Relaxed structures: CeTe

Films of CeTe with (110) faces were cut to different thicknesses. Each has the bulk's composition, and bare surfaces. The in-plane lattice was held at the bulk's, and all atoms relaxed.

CeTe (Pm-3m), spin-polarized, relaxed in LDA (VASP):
{"group": "Pm-3m", "cell": {"a": 3.756}, "sites": [["Ce", "1a", 0, 0, 0], ["Te", "1b", 0.5, 0.5, 0.5]]}

The (110) surface of CeTe (Pm-3m), 5.3 Å film, spin-polarized, relaxed in LDA (VASP):
4
Lattice="3.7559 0 0 0 5.3117 0 0 0 15.6559" pbc="T T F"
Te 1.878 0 6.368
Ce 0 2.656 6.693
Ce 0 0 8.963
Te 1.878 2.656 9.287

The (110) surface of CeTe (Pm-3m), 8.0 Å film, spin-polarized, relaxed in LDA (VASP):
6
Lattice="3.7559 0 0 0 5.3117 0 0 0 18.3118" pbc="T T F"
Te 1.878 0 6.405
Ce 0 2.656 6.659
Ce 0 0 9.156
Te 1.878 2.656 9.156
Ce 0 2.656 11.652
Te 1.878 0 11.907

The (110) surface of CeTe (Pm-3m), 10.6 Å film, spin-polarized, relaxed in LDA (VASP):
8
Lattice="3.7559 0 0 0 5.3117 0 0 0 20.9676" pbc="T T F"
Te 1.878 0 6.4
Ce 0 2.656 6.664
Ce 0 0 9.133
Te 1.878 2.656 9.183
Te 1.878 0 11.785
Ce 0 2.656 11.835
Ce 0 0 14.303
Te 1.878 2.656 14.567
